Relaxed structures: AgTlSe

Films of AgTlSe with (010) faces were cut to different thicknesses. Each has the bulk's composition, and bare surfaces. The in-plane lattice was held at the bulk's, and all atoms relaxed.

The (010) surface of AgTlSe (Pnma), 4.7 Å film, relaxed in PBE (VASP):
12
Lattice="7.6627 0 0 0 8.4684 0 0 0 15.3474" pbc="T T F"
Tl 7.545 0.567 5.804
Tl 3.949 4.801 5.804
Se 1.531 2.997 6.451
Se 2.301 7.231 6.451
Ag 3.12 1.237 7.491
Ag 0.712 5.471 7.491
Ag 6.951 2.997 7.857
Ag 4.543 7.231 7.857
Se 5.362 1.237 8.896
Se 6.132 5.472 8.896
Tl 3.713 3.667 9.543
Tl 0.118 7.902 9.543

The (010) surface of AgTlSe (Pnma), 7.0 Å film, relaxed in PBE (VASP):
18
Lattice="7.6627 0 0 0 8.4684 0 0 0 17.6947" pbc="T T F"
Ag 1.957 1.027 6.174
Ag 1.874 5.262 6.174
Se 0.592 3.11 6.296
Se 3.24 7.345 6.296
Tl 5.368 4.229 6.637
Tl 6.126 8.463 6.637
Se 4.975 1.814 8.847
Ag 7.463 2.853 8.847
Tl 2.643 3.922 8.847
Se 6.519 6.049 8.847
Ag 4.031 7.087 8.847
Tl 1.188 8.156 8.847
Tl 5.368 4.229 11.057
Tl 6.126 8.463 11.057
Se 0.592 3.11 11.399
Se 3.24 7.345 11.399
Ag 1.957 1.027 11.521
Ag 1.874 5.262 11.521

The (010) surface of AgTlSe (Pnma), 9.4 Å film, relaxed in PBE (VASP):
24
Lattice="7.6627 0 0 0 8.4684 0 0 0 20.0421" pbc="T T F"
Ag 1.986 0.889 6.21
Ag 1.845 5.123 6.21
Se 0.562 2.953 6.329
Se 3.269 7.187 6.329
Tl 5.29 4.039 6.63
Tl 6.204 8.274 6.63
Se 4.784 1.67 8.781
Se 6.711 5.904 8.781
Ag 7.293 2.704 8.872
Ag 4.201 6.938 8.872
Tl 2.448 4.077 9.022
Tl 1.383 8.312 9.022
Tl 6.28 0.157 11.02
Tl 5.214 4.391 11.02
Ag 3.462 1.53 11.17
Ag 0.369 5.764 11.17
Se 0.952 2.564 11.261
Se 2.879 6.799 11.261
Tl 1.459 0.195 13.412
Tl 2.373 4.429 13.412
Se 4.394 1.281 13.713
Se 7.101 5.516 13.713
Ag 5.818 3.346 13.832
Ag 5.676 7.58 13.832
